Relaxed structures: HfSnS2Se2

In a sheet of HfSnS2Se2, every Hf atom was replaced by Ti, Zr, Nb or Mo. Each began in the structure of HfSnS2Se2, and the atoms and the in-plane lattice relaxed within its symmetry.

A sheet of NbSnS2Se2, unstable to distortion according to a learned potential, relaxed in PBEsol (VASP):
6
Lattice="3.5596 0 0 0 6.5072 0 0 0 16.2499" pbc="T T F"
Se 0 4.291 6.524
S 1.78 1.263 6.715
Sn 0 0 8.125
Nb 1.78 3.254 8.125
S 1.78 5.245 9.535
Se 0 2.217 9.726

A sheet of TiSnS2Se2, held on the lattice of HfSnS2Se2, relaxed in PBEsol (VASP):
6
Lattice="3.6394 0 0 0 6.4739 0 0 0 16.2513" pbc="T T F"
Se 0 4.217 6.575
S 1.82 1.219 6.752
Sn 0 0 8.126
Ti 1.82 3.237 8.126
S 1.82 5.255 9.5
Se 0 2.256 9.677
